Relaxed structures: Sn2S3Se

In Sn2S3Se, one Sn atom in 12 (site 4 of 4) was replaced by V, Ga or Sb. All runs used one cell of 36 atoms, in which the atoms and the lattice relaxed.

V substituting for Sn (site 4 of 4) in Sn2S3Se (P3m1), 1 in 12, relaxed in PBE+D3(BJ) (VASP):
{"group": "P31m", "cell": {"a": 6.399, "c": 23.238}, "sites": [["S", "1a", 0, 0, 0.3831], ["S", "1a", 0, 0, 0.8674], ["S", "2b", "1/3", "2/3", 0.3836], ["S", "2b", "1/3", "2/3", 0.8675], ["S", "3c", 0, 0.2988, 0.5045], ["S", "3c", 0, 0.3336, 0.2569], ["S", "3c", 0, 0.3338, 0.7408], ["S", "3c", 0, 0.6886, 0.6228], ["Se", "3c", 0, 0.3333, 0.9912], ["Se", "3c", 0, 0.6666, 0.1325], ["Sn", "1a", 0, 0, 0.062], ["Sn", "2b", "1/3", "2/3", 0.0619], ["Sn", "2b", "1/3", "2/3", 0.557], ["Sn", "3c", 0, 0.6664, 0.3205], ["Sn", "3c", 0, 0.6665, 0.8041], ["V", "1a", 0, 0, 0.5771]]}

Ga substituting for Sn (site 4 of 4) in Sn2S3Se (P3m1), 1 in 12, relaxed in PBE+D3(BJ) (VASP):
{"group": "P31m", "cell": {"a": 6.42, "c": 22.834}, "sites": [["Ga", "1a", 0, 0, 0.5619], ["S", "1a", 0, 0, 0.3869], ["S", "1a", 0, 0, 0.867], ["S", "2b", "1/3", "2/3", 0.3871], ["S", "2b", "1/3", "2/3", 0.8671], ["S", "3c", 0, 0.3233, 0.5002], ["S", "3c", 0, 0.3334, 0.2586], ["S", "3c", 0, 0.3336, 0.7385], ["S", "3c", 0, 0.677, 0.6227], ["Se", "3c", 0, 0.3333, 0.9909], ["Se", "3c", 0, 0.6666, 0.1345], ["Sn", "1a", 0, 0, 0.0628], ["Sn", "2b", "1/3", "2/3", 0.0628], ["Sn", "2b", "1/3", "2/3", 0.5617], ["Sn", "3c", 0, 0.6665, 0.3234], ["Sn", "3c", 0, 0.6667, 0.8025]]}

Sb substituting for Sn (site 4 of 4) in Sn2S3Se (P3m1), 1 in 12, spin-polarized, relaxed in PBE+D3(BJ) (VASP):
{"group": "P31m", "cell": {"a": 6.431, "c": 23.441}, "sites": [["S", "1a", 0, 0, 0.3802], ["S", "1a", 0, 0, 0.8706], ["S", "2b", "1/3", "2/3", 0.3802], ["S", "2b", "1/3", "2/3", 0.8706], ["S", "3c", 0, 0.3333, 0.7455], ["S", "3c", 0, 0.3333, 0.2553], ["S", "3c", 0, 0.3412, 0.4983], ["S", "3c", 0, 0.6606, 0.6249], ["Sb", "1a", 0, 0, 0.5615], ["Se", "3c", 0, 0.3332, 0.9927], ["Se", "3c", 0, 0.6665, 0.1322], ["Sn", "1a", 0, 0, 0.0625], ["Sn", "2b", "1/3", "2/3", 0.0625], ["Sn", "2b", "1/3", "2/3", 0.5618], ["Sn", "3c", 0, 0.6666, 0.8081], ["Sn", "3c", 0, 0.6668, 0.3179]]}
